Relaxed structures: GeSi5N8

One point defect at a time was put into GeSi5N8: N vacancy (site 2 of 8); N vacancy (site 3 of 8); N vacancy (site 5 of 8). The perfect cell has 28 atoms. Its lattice was held, and the atoms relaxed.

A neutral N vacancy (site 2 of 8) in GeSi5N8 (Pm), 28-atom cell, spin-polarized, relaxed in r2SCAN:
27
Lattice="5.8673 0 0 0 -3.8055 -6.6482 -2.9337 7.6829 0.0016" pbc="T T T"
N 0.014 1.47 -6.459
N 2.919 1.47 -6.459
Si -1.467 1.485 -5.565
Si 1.467 1.465 -5.493
Ge 1.467 -1.613 -5.149
Ge 4.4 -1.227 -4.896
N -0.038 -2.408 -4.585
N 2.972 -2.408 -4.585
N -1.467 2.875 -4.506
N 1.467 2.85 -4.464
N 1.467 0.089 -4.435
Si 0.016 3.673 -3.963
Si 2.918 3.673 -3.963
Si 1.467 0.187 -2.699
Si 4.4 0.097 -2.607
N -0.02 0.98 -2.222
N 2.954 0.98 -2.222
N -0.008 3.812 -2.236
N 2.941 3.812 -2.236
N -1.467 6.272 -1.987
N 1.467 6.226 -1.885
Si -0.01 5.396 -1.543
Si 2.944 5.396 -1.543
Si -0.031 2.419 -1.195
Si 2.964 2.419 -1.195
N 1.467 2.38 -0.319
N 4.4 2.429 -0.233

A neutral N vacancy (site 2 of 8) in GeSi5N8 (Pm), 28-atom cell, spin-polarized, relaxed in PBEsol:
27
Lattice="5.8751 0 0 0 -3.8137 -6.6639 -2.9375 7.7021 0.0001" pbc="T T T"
N 0.013 1.464 -6.484
N 2.924 1.464 -6.484
Si -1.469 1.47 -5.576
Si 1.469 1.46 -5.516
Ge 1.469 -1.623 -5.153
Ge 4.406 -1.226 -4.899
N -0.041 -2.415 -4.584
N 2.979 -2.415 -4.584
N 1.469 2.849 -4.48
N -1.469 2.877 -4.523
N 1.469 0.087 -4.446
Si 0.016 3.674 -3.973
Si 2.922 3.674 -3.973
Si 1.469 0.198 -2.707
Si 4.406 0.11 -2.626
N -0.021 0.995 -2.231
N 2.959 0.995 -2.231
N -0.007 3.822 -2.243
N 2.945 3.822 -2.243
N -1.469 6.297 -1.995
N 1.469 6.254 -1.893
Si -0.012 5.413 -1.559
Si 2.949 5.413 -1.559
Si -0.032 2.433 -1.191
Si 2.969 2.433 -1.191
N 1.469 2.387 -0.313
N 4.406 2.441 -0.221

A neutral N vacancy (site 3 of 8) in GeSi5N8 (Pm), 28-atom cell, spin-polarized, relaxed in r2SCAN:
27
Lattice="5.8673 0 0 0 -3.8055 -6.6482 -2.9337 7.6829 0.0016" pbc="T T T"
N 0 1.476 -6.454
N 2.934 1.478 -6.442
Si -1.464 1.419 -5.492
Si 1.464 1.419 -5.492
Ge 1.344 -1.642 -5.082
Ge 4.523 -1.642 -5.082
N 2.934 -2.491 -4.666
N 1.474 0.088 -4.402
N 4.393 0.088 -4.402
N -1.47 2.825 -4.445
N 1.47 2.825 -4.445
Si 0 3.648 -3.946
Si 2.934 3.566 -3.891
Si 1.467 0.246 -2.687
Si 4.4 0.246 -2.687
N 0 1.042 -2.184
N 2.934 1.047 -2.18
N 0 3.868 -2.234
N 2.934 3.876 -2.204
N -1.472 6.312 -2.003
N 1.472 6.312 -2.003
Si 0 5.464 -1.55
Si 2.934 5.479 -1.522
Si 0 2.476 -1.205
Si 2.934 2.457 -1.16
N 1.454 2.463 -0.275
N 4.413 2.463 -0.275

A neutral N vacancy (site 3 of 8) in GeSi5N8 (Pm), 28-atom cell, spin-polarized, relaxed in PBEsol:
27
Lattice="5.8751 0 0 0 -3.8137 -6.6639 -2.9375 7.7021 0.0001" pbc="T T T"
N 0 1.48 -6.481
N 2.938 1.478 -6.47
Si -1.466 1.409 -5.517
Si 1.466 1.409 -5.517
Ge 1.352 -1.668 -5.071
Ge 4.523 -1.668 -5.071
N 2.938 -2.513 -4.668
N -1.476 2.822 -4.462
N 1.476 2.822 -4.462
N 1.474 0.081 -4.415
N 4.401 0.081 -4.415
Si 0 3.64 -3.95
Si 2.938 3.574 -3.911
Si 1.469 0.263 -2.698
Si 4.406 0.263 -2.698
N 0 1.059 -2.188
N 2.938 1.068 -2.188
N 0 3.877 -2.236
N 2.938 3.897 -2.222
N -1.472 6.339 -2.016
N 1.472 6.339 -2.016
Si 0 5.483 -1.566
Si 2.938 5.504 -1.538
Si 0 2.492 -1.191
Si 2.938 2.48 -1.156
N 1.457 2.48 -0.259
N 4.418 2.48 -0.259

A neutral N vacancy (site 5 of 8) in GeSi5N8 (Pm), 28-atom cell, spin-polarized, relaxed in r2SCAN:
27
Lattice="5.8673 0 0 0 -3.8055 -6.6482 -2.9337 7.6829 0.0016" pbc="T T T"
N 0.003 1.491 -6.426
N 2.93 1.491 -6.426
Ge 4.4 -1.575 -5.486
Si 1.467 1.436 -5.453
Si -1.467 1.468 -5.468
Ge 1.467 -1.61 -5.073
N -0.047 -2.513 -4.683
N 2.98 -2.513 -4.683
N 4.4 0.052 -4.491
N 1.467 0.086 -4.372
N -1.467 2.824 -4.393
N 1.467 2.806 -4.386
Si 0.009 3.633 -3.921
Si 2.925 3.633 -3.921
Si 1.467 0.239 -2.652
Si 4.4 0.198 -2.748
N -0.027 1.028 -2.158
N 2.961 1.028 -2.158
N -0.02 3.853 -2.18
N 2.954 3.853 -2.18
N -1.467 6.304 -1.98
N 1.467 6.297 -1.996
Si 0.005 5.469 -1.517
Si 2.929 5.469 -1.517
Si 0.027 2.457 -1.139
Si 2.906 2.457 -1.139
N 1.467 2.458 -0.234

A neutral N vacancy (site 5 of 8) in GeSi5N8 (Pm), 28-atom cell, spin-polarized, relaxed in PBEsol:
27
Lattice="5.8751 0 0 0 -3.8137 -6.6639 -2.9375 7.7021 0.0001" pbc="T T T"
N 0.003 1.488 -6.452
N 2.935 1.488 -6.452
Ge 4.406 -1.58 -5.492
Si 1.469 1.429 -5.476
Si -1.469 1.465 -5.49
Ge 1.469 -1.618 -5.075
N -0.05 -2.524 -4.688
N 2.987 -2.524 -4.688
N 4.406 0.051 -4.503
N 1.469 0.086 -4.381
N -1.469 2.822 -4.405
N 1.469 2.802 -4.4
Si 0.009 3.632 -3.93
Si 2.928 3.632 -3.93
Si 4.406 0.21 -2.757
Si 1.469 0.254 -2.657
N -0.029 1.041 -2.16
N 2.966 1.041 -2.16
N -0.02 3.864 -2.187
N 2.957 3.864 -2.187
N -1.469 6.328 -1.993
N 1.469 6.322 -2.007
Si 0.005 5.487 -1.532
Si 2.933 5.487 -1.532
Si 0.02 2.473 -1.131
Si 2.917 2.473 -1.131
N 1.469 2.474 -0.225
